Relaxed structures: GeN2

In GeN2, one N atom in 16 was replaced by Si, S or As. All runs used one cell of 24 atoms, in which the atoms and the lattice relaxed.

Si substituting for N in GeN2 (Pa-3), 1 in 16, relaxed in r2SCAN (VASP):
{"group": "R3", "cell": {"a": 6.789, "c": 16.704}, "sites": [["Ge", "3a", 0, 0, 0.4995], ["Ge", "3a", 0, 0, 0.9995], ["Ge", "9b", 0.1682, 0.8318, 0.3327], ["Ge", "9b", 0.1732, 0.8227, 0.8372], ["N", "3a", 0, 0, 0.2081], ["N", "3a", 0, 0, 0.2953], ["N", "3a", 0, 0, 0.6928], ["N", "9b", 0.045, 0.775, 0.5704], ["N", "9b", 0.0527, 0.7783, 0.0669], ["N", "9b", 0.1077, 0.386, 0.6004], ["N", "9b", 0.1128, 0.3946, 0.0966], ["Si", "3a", 0, 0, 0.7927]]}

Si substituting for N in GeN2 (Pa-3), 1 in 16, relaxed in PBEsol (VASP):
{"group": "R3", "cell": {"a": 6.795, "c": 16.697}, "sites": [["Ge", "3a", 0, 0, 0.4996], ["Ge", "3a", 0, 0, 0.9992], ["Ge", "9b", 0.1683, 0.3366, 0.3328], ["Ge", "9b", 0.1739, 0.8227, 0.8371], ["N", "3a", 0, 0, 0.2088], ["N", "3a", 0, 0, 0.2951], ["N", "3a", 0, 0, 0.6922], ["N", "9b", 0.0466, 0.7755, 0.5705], ["N", "9b", 0.0537, 0.7789, 0.0671], ["N", "9b", 0.1087, 0.3854, 0.6001], ["N", "9b", 0.1133, 0.3936, 0.0965], ["Si", "3a", 0, 0, 0.7928]]}

S substituting for N in GeN2 (Pa-3), 1 in 16, relaxed in r2SCAN (VASP):
{"group": "R3", "cell": {"a": 6.82, "c": 16.545}, "sites": [["Ge", "3a", 0, 0, 0.4997], ["Ge", "3a", 0, 0, 0.9991], ["Ge", "9b", 0.0025, 0.5012, 0.999], ["Ge", "9b", 0.178, 0.3573, 0.8361], ["N", "3a", 0, 0, 0.2094], ["N", "3a", 0, 0, 0.2974], ["N", "3a", 0, 0, 0.6953], ["N", "9b", 0.0484, 0.7775, 0.0688], ["N", "9b", 0.0489, 0.7729, 0.5682], ["N", "9b", 0.1073, 0.3888, 0.0986], ["N", "9b", 0.1101, 0.3922, 0.5977], ["S", "3a", 0, 0, 0.7941]]}

S substituting for N in GeN2 (Pa-3), 1 in 16, relaxed in PBEsol (VASP):
{"group": "R3", "cell": {"a": 6.823, "c": 16.536}, "sites": [["Ge", "3a", 0, 0, 0.4998], ["Ge", "3a", 0, 0, 0.9988], ["Ge", "9b", 0.0022, 0.501, 0.9992], ["Ge", "9b", 0.1782, 0.3578, 0.836], ["N", "3a", 0, 0, 0.2101], ["N", "3a", 0, 0, 0.2972], ["N", "3a", 0, 0, 0.6952], ["N", "9b", 0.0499, 0.7781, 0.0688], ["N", "9b", 0.0505, 0.7737, 0.5683], ["N", "9b", 0.1081, 0.388, 0.0984], ["N", "9b", 0.1112, 0.3915, 0.5974], ["S", "3a", 0, 0, 0.7944]]}

As substituting for N in GeN2 (Pa-3), 1 in 16, relaxed in r2SCAN (VASP):
{"group": "R3", "cell": {"a": 6.806, "c": 16.634}, "sites": [["As", "3a", 0, 0, 0.7975], ["Ge", "3a", 0, 0, 0.4995], ["Ge", "3a", 0, 0, 0.9991], ["Ge", "9b", 0.1677, 0.3368, 0.3322], ["Ge", "9b", 0.1789, 0.358, 0.8361], ["N", "3a", 0, 0, 0.2092], ["N", "3a", 0, 0, 0.2968], ["N", "3a", 0, 0, 0.6906], ["N", "9b", 0.0444, 0.7731, 0.5694], ["N", "9b", 0.0491, 0.7772, 0.0674], ["N", "9b", 0.1078, 0.3878, 0.5996], ["N", "9b", 0.1103, 0.3913, 0.0977]]}

As substituting for N in GeN2 (Pa-3), 1 in 16, relaxed in PBEsol (VASP):
{"group": "R3", "cell": {"a": 6.812, "c": 16.628}, "sites": [["As", "3a", 0, 0, 0.7976], ["Ge", "3a", 0, 0, 0.4996], ["Ge", "3a", 0, 0, 0.9988], ["Ge", "9b", 0.1677, 0.3369, 0.3323], ["Ge", "9b", 0.179, 0.3587, 0.8361], ["N", "3a", 0, 0, 0.21], ["N", "3a", 0, 0, 0.2967], ["N", "3a", 0, 0, 0.69], ["N", "9b", 0.0461, 0.7737, 0.5695], ["N", "9b", 0.0503, 0.7778, 0.0676], ["N", "9b", 0.1089, 0.3871, 0.5993], ["N", "9b", 0.111, 0.3903, 0.0976]]}
